Monoclinic Rb4V2O5 from first principles

The starting structure is that of K4Fe2O5 (P21/c), with Fe replaced by V, and K replaced by Rb.

VASP relaxed the atoms and the lattice in PBE+U, with PBE PAW potentials (O, V_pv, Rb_sv), a 520 eV cutoff, Gaussian smearing of 0.05 eV, U = 3.25 eV on V d and 4×4×2 k-points along the computed cell's own vectors. r2SCAN was run once at that geometry, with no U, from the same starting spins. The spins are collinear and spin–orbit coupling is left out, so no moment has an orbital part. An atom's moment is the part within a sphere round it, so the atoms' moments needn't add up to the cell's. In a test, such moments on V to Ni lay typically 0.2 to 0.4 μB from measured ordered moments. In a test, a search of spin orders like the one below ended with antiparallel spins for three in four known antiferromagnets, and with parallel ones for seven in eight ferromagnets.

Computing times, on virtual CPUs of a shared Intel Xeon server
Method | k-points | Work | Runs | Total CPU time
PBE+U (VASP) | 4×4×2 | 1 cell of 22 atoms, relaxed | 6 | 4.1 h
r2SCAN (VASP) | 4×4×2 | 1 cell of 22 atoms, fixed geometry | 1 | 80 min
A total includes any relaxation, mostly from another method's geometry, and further runs for band edges, spin states, other properties or references, whose cells and meshes can differ.

The PBE+U formation energy is against the pure elements, each relaxed by the same method but with no U on V. It includes the fitted corrections of Wang et al. (2021) that the Materials Project uses: −0.687 eV for each O and −1.700 eV for each V. In a test on known compounds, such values lay typically 0.05 eV per atom from measured enthalpies, and over 0.18 in one case of ten. It doesn't show whether the crystal is stable against other compounds.

The crystal is monoclinic (P21/c). Its 22-atom cell in fractional coordinates:
a, b, c = 6.95, 6.264, 10.401 Å; α, β, γ = 90°, 102.95°, 90°
O 0.5858 0.6489 0.2282
O 0.4142 0.3511 0.7718
O 0.1553 0.7846 0.1025
O 0.5858 0.8511 0.7282
O 0.8447 0.2846 0.3975
O 0.5 0 0
O 0.8447 0.2154 0.8975
O 0.4142 0.1489 0.2718
O 0.5 0.5 0.5
O 0.1553 0.7154 0.6025
V 0.4117 0.6076 0.657
V 0.4117 0.8924 0.157
V 0.5883 0.1076 0.843
V 0.5883 0.3924 0.343
Rb 0.267 0.3811 0.0157
Rb 0.1029 0.587 0.3388
Rb 0.733 0.6189 0.9843
Rb 0.1029 0.913 0.8388
Rb 0.8971 0.413 0.6612
Rb 0.733 0.8811 0.4843
Rb 0.267 0.1189 0.5157
Rb 0.8971 0.087 0.1612

Spin moments in μB, in the same order of atoms:
PBE+U: 0.01 −0.01 0.01 −0.01 0.01 0.00 −0.01 0.01 0.00 −0.01 1.86 −1.86 1.86 −1.86 0.00 0.00 0.00 0.00 0.00 0.00 0.00 0.00
r2SCAN: 0.01 −0.01 0.01 −0.01 0.01 0.00 −0.01 0.01 0.00 −0.01 1.78 −1.78 1.78 −1.78 0.00 0.00 0.00 0.00 0.00 0.00 0.00 0.00

Property | Method and value
Net spin moment of the 22-atom cell | PBE+U gives 0.00 μB, r2SCAN gives 0.00 μB
Formation energy | PBE+U gives −1.944 eV/atom
Volume | PBE+U gives 20.06 Å³ per atom

In PBE+U the state given has antiparallel spins that cancel, and a gap at the computed k-points. Its spins started with sizes of 3 μB on V. The crystal was first relaxed from a start with parallel spins, and two other patterns of signs were then tried at that geometry. The lower lay 18 meV per atom of V below the first state, so it was relaxed in its turn and is the one given. The first had parallel spins, with a net moment of 8.00 μB for this cell. An order that wasn't tried may lie lower. The relaxation kept the symmetry of the atoms and their starting spins. Any distortions of under 0.02 Å were then averaged out.